Relaxed structures: Zr

The outermost plane of Zr on both faces of a (0001) film of Zr was replaced by Fe, Nb or Ta. The film has 8 atoms in its cell. They relaxed, at the in-plane lattice that an earlier step gave it.

A (0001) film of Zr, about 8 Å thick, relaxed in PBE (VASP):
8
Lattice="5.0439 0 0 -2.522 4.3682 0 0 0 19.2966" pbc="T T F"
Zr 2.522 1.456 6.685
Zr 0 2.912 6.685
Zr 0 0 8.035
Zr 2.522 1.456 9.648
Zr 0 2.912 9.648
Zr 0 0 11.261
Zr 2.522 1.456 12.612
Zr 0 2.912 12.612

A (0001) film of Zr, about 8 Å thick, with Fe for the outermost Zr, spin-polarized, relaxed in PBE (VASP):
8
Lattice="5.0439 0 0 -2.522 4.3682 0 0 0 18.923" pbc="T T F"
Fe 2.522 1.456 7.032
Fe 0 2.912 7.032
Zr 0 0 7.845
Zr 2.522 1.456 9.462
Zr 0 2.912 9.462
Zr 0 0 11.078
Fe 2.522 1.456 11.891
Fe 0 2.912 11.891

A (0001) film of Zr, about 8 Å thick, with Nb for the outermost Zr, relaxed in PBE (VASP):
8
Lattice="5.0439 0 0 -2.522 4.3682 0 0 0 18.923" pbc="T T F"
Nb 2.522 1.456 6.758
Nb 0 2.912 6.758
Zr 0 0 7.872
Zr 2.522 1.456 9.462
Zr 0 2.912 9.462
Zr 0 0 11.051
Nb 2.522 1.456 12.165
Nb 0 2.912 12.165

A (0001) film of Zr, about 8 Å thick, with Ta for the outermost Zr, relaxed in PBE (VASP):
8
Lattice="5.0439 0 0 -2.522 4.3682 0 0 0 18.923" pbc="T T F"
Ta 2.522 1.456 6.742
Ta 0 2.912 6.742
Zr 0 0 7.831
Zr 2.522 1.456 9.462
Zr 0 2.912 9.462
Zr 0 0 11.092
Ta 2.522 1.456 12.181
Ta 0 2.912 12.181
